Crystal record: TaWN (P31m)

TaWN was built from TaNbN (P31m; itself made from Ta2N by substitution) by replacing Nb by W.

The geometry is from r2SCAN (our DFT code, 500 eV cutoff) under symmetry constraints. Values from PBEsol (our DFT code) follow a separate relaxation.

Computing times, on virtual CPUs of a shared AMD EPYC server
Method | k-points | One run
r2SCAN (our DFT code) | 7×7×7 | 58 s on 1 CPU
PBEsol (our DFT code) | 7×7×7 | 25 s on 1 CPU
rSCAN (GPAW) | 7×7×7 | not given
r2SCAN-L (VASP) | 7×7×7 | not given
HSE06 (our DFT code) | 7×7×7 | 68 s on 6 CPUs
One run is the wall time to compute the 9-atom cell from scratch, at fixed geometry with those k-points, plus any analysis of its bands, orbitals and charges, which differs between methods.

The resistivity is only the part that phonons cause in a perfect, ordered crystal, by the Boltzmann equation with harmonic phonons and no thermal expansion. In tests, half of 74 compounds measured 1.1 to 2 times r2SCAN's value, or 1.2 to 2.1 times PBEsol's, in part from their defects. A quarter measured more, carbides often several times as much, and a few about a third less than was computed. Spin-orbit coupling is left out, and can matter with Ta or W: in tests with Ta, W, Re, Ir and Pt, leaving it out put the resistivity 4 to 36% low. With a mean free path under about 3 nm a real metal's resistivity begins to saturate. That is left out, and may be why PBEsol puts titanium's and vanadium's about 25% high. Vanadium's is 60% high in r2SCAN, which makes its coupling too strong. The mean over directions is the inverse of the mean conductivity, and is near a polycrystal's value.

The crystal is trigonal (P31m). Its primitive cell in POSCAR format:
TaWN
1.0
5.2021 0 0
-2.6011 4.5052 0
0 0 4.9087
N W Ta
3 3 3
Direct
0.6667 0.3333 0.4884
0.3333 0.6667 0.4884
0 0 0.009
0.3174 0.3174 0.2535
0 0.6826 0.2535
0.6826 0 0.2535
0.6716 0.6716 0.7513
0 0.3284 0.7513
0.3284 0 0.7513

Formation energy (eV/atom): r2SCAN gives −0.550, PBEsol gives −0.623
Volume per atom (Å³): r2SCAN gives 12.78, PBEsol gives 12.61
Resistivity from phonons at 300 K (mean over directions), in μΩ cm: r2SCAN gives 59.9, PBEsol gives 56.3
Bulk modulus (GPa): PBEsol gives 325

It has no band gap in r2SCAN, and the states at the Fermi level are mainly Ta d and W d. It has none in HSE06 either.

At 0 K, r2SCAN finds no imaginary vibration in a supercell of 72 atoms.